Relaxed structures: Sn3SSe2

Hydrostatic pressure was applied to Sn3SSe2. The atoms and the lattice relaxed at each pressure.

Sn3SSe2 (P-3m1), relaxed in SCAN (VASP):
{"group": "P-3m1", "cell": {"a": 4.2, "c": 10.272}, "sites": [["S", "1a", 0, 0, 0], ["Se", "2d", "1/3", "2/3", 0.3287], ["Sn", "1b", 0, 0, 0.5], ["Sn", "2d", "1/3", "2/3", 0.8421]]}

Sn3SSe2 (P-3m1), relaxed in vdW-DF-C09 (SIESTA):
{"group": "P-3m1", "cell": {"a": 4.211, "c": 10.306}, "sites": [["S", "1a", 0, 0, 0], ["Se", "2d", "1/3", "2/3", 0.3283], ["Sn", "1b", 0, 0, 0.5], ["Sn", "2d", "1/3", "2/3", 0.8432]]}

Sn3SSe2 (P-3m1), at 1.5 GPa, relaxed in PBEsol (GPAW):
{"group": "P-3m1", "cell": {"a": 4.122, "c": 10.067}, "sites": [["S", "1a", 0, 0, 0], ["Se", "2d", "1/3", "2/3", 0.3282], ["Sn", "1b", 0, 0, 0.5], ["Sn", "2d", "1/3", "2/3", 0.843]]}

Sn3SSe2 (P-3m1), at 1.5 GPa, relaxed in vdW-DF-C09 (SIESTA):
{"group": "P-3m1", "cell": {"a": 4.177, "c": 10.213}, "sites": [["S", "1a", 0, 0, 0], ["Se", "2d", "1/3", "2/3", 0.3283], ["Sn", "1b", 0, 0, 0.5], ["Sn", "2d", "1/3", "2/3", 0.8431]]}

Sn3SSe2 (P-3m1), at 3 GPa, relaxed in PBEsol (GPAW):
{"group": "P-3m1", "cell": {"a": 4.094, "c": 9.981}, "sites": [["S", "1a", 0, 0, 0], ["Se", "2d", "1/3", "2/3", 0.328], ["Sn", "1b", 0, 0, 0.5], ["Sn", "2d", "1/3", "2/3", 0.8432]]}

Sn3SSe2 (P-3m1), at 3 GPa, relaxed in vdW-DF-C09 (SIESTA):
{"group": "P-3m1", "cell": {"a": 4.146, "c": 10.133}, "sites": [["S", "1a", 0, 0, 0], ["Se", "2d", "1/3", "2/3", 0.3284], ["Sn", "1b", 0, 0, 0.5], ["Sn", "2d", "1/3", "2/3", 0.8433]]}

Sn3SSe2 (P-3m1), at 4.5 GPa, relaxed in PBEsol (GPAW):
{"group": "P-3m1", "cell": {"a": 4.066, "c": 9.908}, "sites": [["S", "1a", 0, 0, 0], ["Se", "2d", "1/3", "2/3", 0.328], ["Sn", "1b", 0, 0, 0.5], ["Sn", "2d", "1/3", "2/3", 0.8434]]}

Sn3SSe2 (P-3m1), at 4.5 GPa, relaxed in PBE (VASP):
{"group": "P-3m1", "cell": {"a": 4.127, "c": 10.09}, "sites": [["S", "1a", 0, 0, 0], ["Se", "2d", "1/3", "2/3", 0.3283], ["Sn", "1b", 0, 0, 0.5], ["Sn", "2d", "1/3", "2/3", 0.843]]}

Sn3SSe2 (P-3m1), at 4.5 GPa, relaxed in SCAN (VASP):
{"group": "P-3m1", "cell": {"a": 4.104, "c": 10.033}, "sites": [["S", "1a", 0, 0, 0], ["Se", "2d", "1/3", "2/3", 0.3284], ["Sn", "1b", 0, 0, 0.5], ["Sn", "2d", "1/3", "2/3", 0.8426]]}

Sn3SSe2 (P-3m1), at 4.5 GPa, relaxed in vdW-DF-C09 (SIESTA):
{"group": "P-3m1", "cell": {"a": 4.117, "c": 10.056}, "sites": [["S", "1a", 0, 0, 0], ["Se", "2d", "1/3", "2/3", 0.3282], ["Sn", "1b", 0, 0, 0.5], ["Sn", "2d", "1/3", "2/3", 0.8434]]}
